Tetragonal Ru2GaAl from first principles

The starting structure is that of RuGa (Pm-3m), with half of the Ga replaced by Al in one ordered arrangement.

The geometry is from PBEsol (VASP, 450 eV cutoff) under symmetry constraints. Values from the machine-learned potential PET-OMAD-S follow a separate relaxation.

Computing times, on virtual CPUs of a shared server
Method | k-points | One run
PBEsol (VASP) | 14×14×7 | 60 s on 1 CPU
PET-OMAD-S | n/a | under 1 s on 1 CPU
One run is the wall time to compute the 4-atom cell from scratch, at fixed geometry with those k-points, plus any analysis of its bands, orbitals and charges, which differs between methods.

The density of states is a broadened average over interpolated bands, and can be 20% or more from the value at the Fermi level itself. The Fermi velocity is from interpolated bands, which at times puts it 10 to 20% too low.

Property | PBEsol | PET-OMAD-S
Formation energy (eV/atom) | −0.470 | −0.469
Volume per atom (Å³) | 13.27 | 13.24
Bulk modulus (GPa) | 226 | 207
Density of states at E_F (states/eV per atom) | 0.85 | n/a
Shear modulus (GPa) | 112 | 95
Debye temperature from elasticity (K) | 485 | 448
Highest phonon at Γ (cm⁻¹) | 327 | 326
Mean Fermi velocity (10⁵ m/s) | 4.5 | n/a

It has no band gap in PBEsol, and the states at the Fermi level are mainly Ru d.

At 0 K, PBEsol finds no imaginary vibration at the zone centre.

Tetragonal, P4/mmm (No. 123), with a = 2.984 Å, c = 5.961 Å
Al 1b (0, 0, 1/2)
Ga 1a (0, 0, 0)
Ru 2h (1/2, 1/2, 0.249)